Relaxed structures: Sc2SnAs

In Sc2SnAs, one Sc atom in 14 was replaced by Ti, Lu or Hf. All runs used one cell of 28 atoms, in which the atoms and the lattice relaxed.

Sc2SnAs (R-3m), relaxed in PBEsol:
{"group": "R-3m", "cell": {"a": 3.712, "c": 22.076}, "sites": [["As", "3b", 0, 0, 0.5], ["Sc", "6c", 0, 0, 0.2366], ["Sn", "3a", 0, 0, 0]]}

Sc2SnAs (R-3m), relaxed in HSE06:
{"group": "R-3m", "cell": {"a": 3.766, "c": 22.078}, "sites": [["As", "3b", 0, 0, 0.5], ["Sc", "6c", 0, 0, 0.237], ["Sn", "3a", 0, 0, 0]]}

Sc2SnAs (R-3m), relaxed in HISS:
{"group": "R-3m", "cell": {"a": 3.77, "c": 21.967}, "sites": [["As", "3b", 0, 0, 0.5], ["Sc", "6c", 0, 0, 0.2372], ["Sn", "3a", 0, 0, 0]]}

Ti substituting for Sc in Sc2SnAs (R-3m), 1 in 14, relaxed in r2SCAN:
{"group": "R3", "cell": {"a": 9.99, "c": 21.833}, "sites": [["As", "3a", 0, 0, 0.2174], ["As", "9b", 0.0445, 0.8113, 0.8798], ["As", "9b", 0.1405, 0.4292, 0.2161], ["Sc", "3a", 0, 0, 0.48], ["Sc", "9b", 0.0464, 0.8064, 0.6206], ["Sc", "9b", 0.0495, 0.8084, 0.1475], ["Sc", "9b", 0.1373, 0.4276, 0.4727], ["Sc", "9b", 0.1403, 0.4232, 0.9527], ["Sn", "3a", 0, 0, 0.7133], ["Sn", "9b", 0.0446, 0.8146, 0.3822], ["Sn", "9b", 0.1724, 0.4618, 0.7114], ["Ti", "3a", 0, 0, 0.9403]]}

Ti substituting for Sc in Sc2SnAs (R-3m), 1 in 14, relaxed in PBEsol:
{"group": "R3", "cell": {"a": 9.797, "c": 21.922}, "sites": [["As", "3a", 0, 0, 0.6405], ["As", "9b", 0.0452, 0.2374, 0.3078], ["As", "9b", 0.1445, 0.7105, 0.6438], ["Sc", "3a", 0, 0, 0.3766], ["Sc", "9b", 0.0428, 0.2394, 0.0497], ["Sc", "9b", 0.0508, 0.243, 0.5723], ["Sc", "9b", 0.14, 0.7136, 0.904], ["Sc", "9b", 0.141, 0.7149, 0.3764], ["Sn", "3a", 0, 0, 0.1434], ["Sn", "9b", 0.0427, 0.2095, 0.8122], ["Sn", "9b", 0.1484, 0.7115, 0.1418], ["Ti", "3a", 0, 0, 0.9155]]}

Ti substituting for Sc in Sc2SnAs (R-3m), 1 in 14, relaxed in HSE06:
{"group": "R3", "cell": {"a": 9.938, "c": 21.901}, "sites": [["As", "3a", 0, 0, 0.6404], ["As", "9b", 0.0446, 0.2376, 0.3076], ["As", "9b", 0.1449, 0.7103, 0.6439], ["Sc", "3a", 0, 0, 0.3762], ["Sc", "9b", 0.0423, 0.2389, 0.051], ["Sc", "9b", 0.051, 0.2436, 0.5717], ["Sc", "9b", 0.1395, 0.7128, 0.9032], ["Sc", "9b", 0.1406, 0.7157, 0.3763], ["Sn", "3a", 0, 0, 0.1437], ["Sn", "9b", 0.0431, 0.2049, 0.8125], ["Sn", "9b", 0.1506, 0.7116, 0.1416], ["Ti", "3a", 0, 0, 0.9163]]}

Lu substituting for Sc in Sc2SnAs (R-3m), 1 in 14, relaxed in r2SCAN:
{"group": "R3", "cell": {"a": 10.04, "c": 22.033}, "sites": [["As", "3a", 0, 0, 0.6458], ["As", "9b", 0.0502, 0.2388, 0.3107], ["As", "9b", 0.142, 0.7159, 0.6417], ["Lu", "3a", 0, 0, 0.8974], ["Sc", "3a", 0, 0, 0.3816], ["Sc", "9b", 0.0461, 0.2336, 0.5737], ["Sc", "9b", 0.0504, 0.2371, 0.0435], ["Sc", "9b", 0.1414, 0.7116, 0.3828], ["Sc", "9b", 0.1456, 0.7155, 0.9068], ["Sn", "3a", 0, 0, 0.1417], ["Sn", "9b", 0.0453, 0.2575, 0.8084], ["Sn", "9b", 0.1425, 0.7199, 0.1437]]}

Lu substituting for Sc in Sc2SnAs (R-3m), 1 in 14, relaxed in PBEsol:
{"group": "R3", "cell": {"a": 9.855, "c": 22.082}, "sites": [["As", "3a", 0, 0, 0.6454], ["As", "9b", 0.0501, 0.2389, 0.3108], ["As", "9b", 0.1421, 0.7165, 0.6418], ["Lu", "3a", 0, 0, 0.8983], ["Sc", "3a", 0, 0, 0.3809], ["Sc", "9b", 0.0454, 0.2339, 0.574], ["Sc", "9b", 0.0509, 0.237, 0.0433], ["Sc", "9b", 0.1421, 0.7122, 0.382], ["Sc", "9b", 0.1455, 0.7153, 0.9075], ["Sn", "3a", 0, 0, 0.1419], ["Sn", "9b", 0.0476, 0.2578, 0.8083], ["Sn", "9b", 0.1415, 0.7178, 0.1437]]}

Lu substituting for Sc in Sc2SnAs (R-3m), 1 in 14, relaxed in HSE06:
{"group": "R3", "cell": {"a": 10.003, "c": 22.094}, "sites": [["As", "3a", 0, 0, 0.2104], ["As", "9b", 0.0494, 0.8084, 0.8825], ["As", "9b", 0.1456, 0.4275, 0.2129], ["Lu", "3a", 0, 0, 0.9616], ["Sc", "3a", 0, 0, 0.4753], ["Sc", "9b", 0.0436, 0.8071, 0.1403], ["Sc", "9b", 0.0499, 0.8134, 0.6167], ["Sc", "9b", 0.147, 0.4343, 0.9495], ["Sc", "9b", 0.1473, 0.4299, 0.4815], ["Sn", "3a", 0, 0, 0.716], ["Sn", "9b", 0.0561, 0.8097, 0.3799], ["Sn", "9b", 0.115, 0.4053, 0.7156]]}

Hf substituting for Sc in Sc2SnAs (R-3m), 1 in 14, relaxed in r2SCAN:
{"group": "R3", "cell": {"a": 10.014, "c": 21.9}, "sites": [["As", "3a", 0, 0, 0.6426], ["As", "9b", 0.0463, 0.2381, 0.3083], ["As", "9b", 0.1421, 0.7122, 0.6438], ["Hf", "3a", 0, 0, 0.9097], ["Sc", "3a", 0, 0, 0.3773], ["Sc", "9b", 0.0446, 0.2391, 0.0493], ["Sc", "9b", 0.0492, 0.2398, 0.5722], ["Sc", "9b", 0.1413, 0.7129, 0.9039], ["Sc", "9b", 0.1421, 0.7163, 0.3789], ["Sn", "3a", 0, 0, 0.143], ["Sn", "9b", 0.046, 0.2255, 0.8104], ["Sn", "9b", 0.15, 0.7143, 0.1422]]}

Hf substituting for Sc in Sc2SnAs (R-3m), 1 in 14, relaxed in PBEsol:
{"group": "R3", "cell": {"a": 9.815, "c": 22.016}, "sites": [["As", "3a", 0, 0, 0.6425], ["As", "9b", 0.0464, 0.238, 0.3085], ["As", "9b", 0.1414, 0.7124, 0.6439], ["Hf", "3a", 0, 0, 0.9097], ["Sc", "3a", 0, 0, 0.3773], ["Sc", "9b", 0.0449, 0.2388, 0.0478], ["Sc", "9b", 0.0493, 0.2397, 0.5729], ["Sc", "9b", 0.1415, 0.7132, 0.9049], ["Sc", "9b", 0.1426, 0.716, 0.3785], ["Sn", "3a", 0, 0, 0.1429], ["Sn", "9b", 0.046, 0.2281, 0.8103], ["Sn", "9b", 0.1488, 0.7147, 0.1423]]}

Hf substituting for Sc in Sc2SnAs (R-3m), 1 in 14, relaxed in HSE06:
{"group": "R3", "cell": {"a": 9.957, "c": 22.009}, "sites": [["As", "3a", 0, 0, 0.6436], ["As", "9b", 0.0465, 0.2386, 0.3081], ["As", "9b", 0.1412, 0.7113, 0.6439], ["Hf", "3a", 0, 0, 0.909], ["Sc", "3a", 0, 0, 0.3759], ["Sc", "9b", 0.044, 0.2387, 0.0486], ["Sc", "9b", 0.0504, 0.2399, 0.5732], ["Sc", "9b", 0.1411, 0.7126, 0.9038], ["Sc", "9b", 0.1412, 0.7161, 0.3793], ["Sn", "3a", 0, 0, 0.1426], ["Sn", "9b", 0.045, 0.2272, 0.8105], ["Sn", "9b", 0.1548, 0.7165, 0.1423]]}

Hf substituting for Sc in Sc2SnAs (R-3m), 1 in 14, relaxed in HISS:
{"group": "R3", "cell": {"a": 9.983, "c": 21.828}, "sites": [["As", "3a", 0, 0, 0.073], ["As", "9b", 0.0466, 0.239, 0.7363], ["As", "9b", 0.1411, 0.7105, 0.0725], ["Hf", "3a", 0, 0, 0.3368], ["Sc", "3a", 0, 0, 0.8034], ["Sc", "9b", 0.0436, 0.2388, 0.4778], ["Sc", "9b", 0.0514, 0.2401, 0.0019], ["Sc", "9b", 0.1403, 0.7163, 0.8088], ["Sc", "9b", 0.1406, 0.7122, 0.3314], ["Sn", "3a", 0, 0, 0.571], ["Sn", "9b", 0.0445, 0.2272, 0.2392], ["Sn", "9b", 0.1592, 0.7175, 0.5708]]}
